Relaxed structures: Y2Sc2BiTe3

In Y2Sc2BiTe3, every Te atom was replaced by S or Se. Each began in the structure of Y2Sc2BiTe3, and the atoms and the lattice relaxed within its symmetry.

Y2Sc2BiTe3 (Cmmm), relaxed in BEEF-vdW (VASP):
{"group": "Cmmm", "cell": {"a": 8.64, "b": 12.27, "c": 4.314}, "sites": [["Bi", "2a", 0, 0, 0], ["Sc", "4h", 0.2487, 0, 0.5], ["Te", "2b", 0, 0.5, 0], ["Te", "4f", 0.25, 0.25, 0.5], ["Y", "4i", 0, 0.2512, 0]]}

Y2Sc2BiTe3 (Cmmm), relaxed in vdW-DF-cx (SIESTA):
{"group": "Cmmm", "cell": {"a": 8.507, "b": 12.07, "c": 4.257}, "sites": [["Bi", "2a", 0, 0, 0], ["Sc", "4h", 0.2494, 0, 0.5], ["Te", "2b", 0, 0.5, 0], ["Te", "4f", 0.25, 0.25, 0.5], ["Y", "4i", 0, 0.2511, 0]]}

Y2Sc2BiS3 (Cmmm), relaxed in PBEsol (our DFT code):
{"group": "Cmmm", "cell": {"a": 7.809, "b": 11.24, "c": 3.844}, "sites": [["Bi", "2a", 0, 0, 0], ["S", "2b", 0, 0.5, 0], ["S", "4f", 0.25, 0.25, 0.5], ["Sc", "4h", 0.217, 0.5, 0.5], ["Y", "4i", 0, 0.2643, 0]]}

Y2Sc2BiS3 (Cmmm), relaxed in BEEF-vdW (VASP):
{"group": "Cmmm", "cell": {"a": 7.927, "b": 11.459, "c": 3.913}, "sites": [["Bi", "2a", 0, 0, 0], ["S", "2b", 0, 0.5, 0], ["S", "4f", 0.25, 0.25, 0.5], ["Sc", "4h", 0.2161, 0.5, 0.5], ["Y", "4i", 0, 0.2644, 0]]}

Y2Sc2BiS3 (Cmmm), relaxed in HSE06 (our DFT code):
{"group": "Cmmm", "cell": {"a": 7.855, "b": 11.339, "c": 3.889}, "sites": [["Bi", "2a", 0, 0, 0], ["S", "2b", 0, 0.5, 0], ["S", "4f", 0.25, 0.25, 0.5], ["Sc", "4h", 0.2168, 0.5, 0.5], ["Y", "4i", 0, 0.2636, 0]]}

Y2Sc2BiS3 (Cmmm), relaxed in vdW-DF-cx (SIESTA):
{"group": "Cmmm", "cell": {"a": 7.84, "b": 11.269, "c": 3.865}, "sites": [["Bi", "2a", 0, 0, 0], ["S", "2b", 0, 0.5, 0], ["S", "4f", 0.25, 0.25, 0.5], ["Sc", "4h", 0.2174, 0.5, 0.5], ["Y", "4i", 0, 0.2641, 0]]}

Y2Sc2BiSe3 (Cmmm), relaxed in PBEsol (our DFT code):
{"group": "Cmmm", "cell": {"a": 8.042, "b": 11.527, "c": 3.995}, "sites": [["Bi", "2a", 0, 0, 0], ["Sc", "4h", 0.2264, 0.5, 0.5], ["Se", "2b", 0, 0.5, 0], ["Se", "4f", 0.25, 0.25, 0.5], ["Y", "4i", 0, 0.2601, 0]]}

Y2Sc2BiSe3 (Cmmm), relaxed in BEEF-vdW (VASP):
{"group": "Cmmm", "cell": {"a": 8.184, "b": 11.765, "c": 4.073}, "sites": [["Bi", "2a", 0, 0, 0], ["Sc", "4h", 0.2259, 0.5, 0.5], ["Se", "2b", 0, 0.5, 0], ["Se", "4f", 0.25, 0.25, 0.5], ["Y", "4i", 0, 0.2601, 0]]}

Y2Sc2BiSe3 (Cmmm), relaxed in HSE06 (our DFT code):
{"group": "Cmmm", "cell": {"a": 8.098, "b": 11.632, "c": 4.034}, "sites": [["Bi", "2a", 0, 0, 0], ["Sc", "4h", 0.2269, 0.5, 0.5], ["Se", "2b", 0, 0.5, 0], ["Se", "4f", 0.25, 0.25, 0.5], ["Y", "4i", 0, 0.2599, 0]]}

Y2Sc2BiSe3 (Cmmm), relaxed in vdW-DF-cx (SIESTA):
{"group": "Cmmm", "cell": {"a": 8.076, "b": 11.575, "c": 4.026}, "sites": [["Bi", "2a", 0, 0, 0], ["Sc", "4h", 0.2279, 0.5, 0.5], ["Se", "2b", 0, 0.5, 0], ["Se", "4f", 0.25, 0.25, 0.5], ["Y", "4i", 0, 0.2596, 0]]}

Y2Sc2BiSe3 (Cmmm), held on the lattice of Y2Sc2BiTe3, relaxed in r2SCAN (our DFT code):
{"group": "Cmmm", "cell": {"a": 8.588, "b": 12.19, "c": 4.294}, "sites": [["Bi", "2a", 0, 0, 0], ["Sc", "4h", 0.2268, 0.5, 0.5], ["Se", "2b", 0, 0.5, 0], ["Se", "4f", 0.25, 0.25, 0.5], ["Y", "4i", 0, 0.2587, 0]]}

Y2Sc2BiSe3 (Cmmm), held on the lattice of Y2Sc2BiTe3, relaxed in PBEsol (our DFT code):
{"group": "Cmmm", "cell": {"a": 8.468, "b": 12.024, "c": 4.234}, "sites": [["Bi", "2a", 0, 0, 0], ["Sc", "4h", 0.2247, 0.5, 0.5], ["Se", "2b", 0, 0.5, 0], ["Se", "4f", 0.25, 0.25, 0.5], ["Y", "4i", 0, 0.2597, 0]]}

Y2Sc2BiSe3 (Cmmm), held on the lattice of Y2Sc2BiTe3, relaxed in BEEF-vdW (VASP):
{"group": "Cmmm", "cell": {"a": 8.639, "b": 12.27, "c": 4.315}, "sites": [["Bi", "2a", 0, 0, 0], ["Sc", "4h", 0.2246, 0.5, 0.5], ["Se", "2b", 0, 0.5, 0], ["Se", "4f", 0.25, 0.25, 0.5], ["Y", "4i", 0, 0.2594, 0]]}

Y2Sc2BiSe3 (Cmmm), held on the lattice of Y2Sc2BiTe3, relaxed in HSE06 (our DFT code):
{"group": "Cmmm", "cell": {"a": 8.549, "b": 12.14, "c": 4.266}, "sites": [["Bi", "2a", 0, 0, 0], ["Sc", "4h", 0.2229, 0.5, 0.5], ["Se", "2b", 0, 0.5, 0], ["Se", "4f", 0.25, 0.25, 0.5], ["Y", "4i", 0, 0.2591, 0]]}

Y2Sc2BiSe3 (Cmmm), held on the lattice of Y2Sc2BiTe3, relaxed in vdW-DF-cx (SIESTA):
{"group": "Cmmm", "cell": {"a": 8.506, "b": 12.071, "c": 4.257}, "sites": [["Bi", "2a", 0, 0, 0], ["Sc", "4h", 0.2271, 0.5, 0.5], ["Se", "2b", 0, 0.5, 0], ["Se", "4f", 0.25, 0.25, 0.5], ["Y", "4i", 0, 0.2591, 0]]}
